Relaxed structures: SrSnF6

In SrSnF6, one Sn atom in 6 was replaced by Sb, Ta or Pb. All runs used one cell of 48 atoms, in which the atoms and the lattice relaxed.

SrSnF6 (P312), relaxed in PBEsol:
{"group": "P312", "cell": {"a": 5.512, "c": 5.269}, "sites": [["F", "6l", 0.3699, 0.0497, 0.7217], ["Sn", "1f", "2/3", "1/3", 0.5], ["Sr", "1a", 0, 0, 0]]}

Sb substituting for Sn in SrSnF6 (P312), 1 in 6, spin-polarized, relaxed in HSE06:
{"group": "R32", "cell": {"a": 9.651, "c": 31.829}, "sites": [["F", "18f", 0.0827, 0.892, 0.8699], ["F", "18f", 0.0856, 0.8959, 0.7032], ["F", "18f", 0.0862, 0.8962, 0.5366], ["F", "18f", 0.0878, 0.8976, 0.37], ["F", "18f", 0.0881, 0.8926, 0.0379], ["F", "18f", 0.091, 0.9012, 0.2031], ["Sb", "3a", 0, 0, 0], ["Sn", "3b", 0, 0, 0.5], ["Sn", "6c", 0, 0, 0.1662], ["Sn", "6c", 0, 0, 0.3335], ["Sr", "18f", 0.0014, 0.6628, 0.9162]]}

Sb substituting for Sn in SrSnF6 (P312), 1 in 6, spin-polarized, relaxed in PBEsol:
{"group": "R32", "cell": {"a": 9.569, "c": 31.71}, "sites": [["F", "18f", 0.0857, 0.8922, 0.3702], ["F", "18f", 0.089, 0.8964, 0.2036], ["F", "18f", 0.0893, 0.8964, 0.0369], ["F", "18f", 0.0908, 0.8977, 0.8703], ["F", "18f", 0.0917, 0.893, 0.5381], ["F", "18f", 0.0942, 0.9016, 0.7033], ["Sb", "3b", 0, 0, 0.5], ["Sn", "3a", 0, 0, 0], ["Sn", "6c", 0, 0, 0.1665], ["Sn", "6c", 0, 0, 0.3338], ["Sr", "18f", 0.0014, 0.6627, 0.4162]]}

Sb substituting for Sn in SrSnF6 (P312), 1 in 6, spin-polarized, relaxed in r2SCAN:
{"group": "R32", "cell": {"a": 9.469, "c": 32.013}, "sites": [["F", "18f", 0.088, 0.8933, 0.8698], ["F", "18f", 0.0923, 0.8987, 0.7032], ["F", "18f", 0.0923, 0.8984, 0.5365], ["F", "18f", 0.0938, 0.8997, 0.3698], ["F", "18f", 0.0943, 0.8945, 0.0378], ["F", "18f", 0.0956, 0.1935, 0.2029], ["Sb", "3a", 0, 0, 0], ["Sn", "3b", 0, 0, 0.5], ["Sn", "6c", 0, 0, 0.1662], ["Sn", "6c", 0, 0, 0.3334], ["Sr", "18f", 0.0016, 0.6622, 0.9162]]}

Ta substituting for Sn in SrSnF6 (P312), 1 in 6, spin-polarized, relaxed in HSE06:
{"group": "R32", "cell": {"a": 9.676, "c": 31.57}, "sites": [["F", "18f", 0.0851, 0.8955, 0.8709], ["F", "18f", 0.0855, 0.889, 0.0348], ["F", "18f", 0.0862, 0.8962, 0.2028], ["F", "18f", 0.0864, 0.8967, 0.5368], ["F", "18f", 0.0866, 0.8972, 0.7039], ["F", "18f", 0.0876, 0.8978, 0.3698], ["Sn", "3b", 0, 0, 0.5], ["Sn", "6c", 0, 0, 0.166], ["Sn", "6c", 0, 0, 0.333], ["Sr", "18f", 0.0005, 0.6647, 0.0832], ["Ta", "3a", 0, 0, 0]]}

Ta substituting for Sn in SrSnF6 (P312), 1 in 6, spin-polarized, relaxed in PBEsol (doubtful):
{"group": "R32", "cell": {"a": 9.57, "c": 31.728}, "sites": [["F", "18f", 0.0762, 0.8886, 0.0358], ["F", "18f", 0.0862, 0.892, 0.8728], ["F", "18f", 0.0909, 0.8962, 0.3695], ["F", "18f", 0.0915, 0.8976, 0.5373], ["F", "18f", 0.0936, 0.8988, 0.7046], ["F", "18f", 0.0963, 0.9028, 0.2016], ["Sn", "3b", 0, 0, 0.5], ["Sn", "6c", 0, 0, 0.1641], ["Sn", "6c", 0, 0, 0.3325], ["Sr", "18f", 0.0026, 0.656, 0.9153], ["Ta", "3a", 0, 0, 0]]}

Ta substituting for Sn in SrSnF6 (P312), 1 in 6, spin-polarized, relaxed in r2SCAN:
{"group": "R32", "cell": {"a": 9.506, "c": 31.624}, "sites": [["F", "18f", 0.0896, 0.8959, 0.7023], ["F", "18f", 0.0924, 0.8992, 0.204], ["F", "18f", 0.0932, 0.8997, 0.0367], ["F", "18f", 0.0932, 0.9002, 0.3714], ["F", "18f", 0.0935, 0.8905, 0.5337], ["F", "18f", 0.0943, 0.9007, 0.8697], ["Sn", "3a", 0, 0, 0], ["Sn", "6c", 0, 0, 0.1671], ["Sn", "6c", 0, 0, 0.3343], ["Sr", "18f", 0.0008, 0.6691, 0.9164], ["Ta", "3b", 0, 0, 0.5]]}

Pb substituting for Sn in SrSnF6 (P312), 1 in 6, relaxed in HSE06:
{"group": "R32", "cell": {"a": 9.655, "c": 31.865}, "sites": [["F", "18f", 0.082, 0.8913, 0.37], ["F", "18f", 0.0852, 0.8957, 0.2032], ["F", "18f", 0.086, 0.8962, 0.0366], ["F", "18f", 0.0883, 0.8981, 0.8701], ["F", "18f", 0.0887, 0.8906, 0.5384], ["F", "18f", 0.0916, 0.902, 0.7029], ["Pb", "3b", 0, 0, 0.5], ["Sn", "3a", 0, 0, 0], ["Sn", "6c", 0, 0, 0.1664], ["Sn", "6c", 0, 0, 0.334], ["Sr", "18f", 0.0016, 0.6618, 0.4161]]}

Pb substituting for Sn in SrSnF6 (P312), 1 in 6, relaxed in PBEsol:
{"group": "R32", "cell": {"a": 9.572, "c": 31.749}, "sites": [["F", "18f", 0.0847, 0.891, 0.3702], ["F", "18f", 0.0886, 0.8962, 0.2035], ["F", "18f", 0.0891, 0.8964, 0.0368], ["F", "18f", 0.0912, 0.8982, 0.8703], ["F", "18f", 0.0931, 0.8912, 0.5388], ["F", "18f", 0.0954, 0.903, 0.7032], ["Pb", "3b", 0, 0, 0.5], ["Sn", "3a", 0, 0, 0], ["Sn", "6c", 0, 0, 0.1664], ["Sn", "6c", 0, 0, 0.3339], ["Sr", "18f", 0.0019, 0.6616, 0.4161]]}

Pb substituting for Sn in SrSnF6 (P312), 1 in 6, relaxed in r2SCAN:
{"group": "R32", "cell": {"a": 9.462, "c": 32.078}, "sites": [["F", "18f", 0.0864, 0.8914, 0.3695], ["F", "18f", 0.0921, 0.8981, 0.0364], ["F", "18f", 0.0925, 0.8988, 0.2031], ["F", "18f", 0.0933, 0.1934, 0.703], ["F", "18f", 0.0939, 0.8996, 0.8698], ["F", "18f", 0.0965, 0.8935, 0.5385], ["Pb", "3b", 0, 0, 0.5], ["Sn", "3a", 0, 0, 0], ["Sn", "6c", 0, 0, 0.1665], ["Sn", "6c", 0, 0, 0.3337], ["Sr", "18f", 0.0024, 0.6614, 0.4161]]}
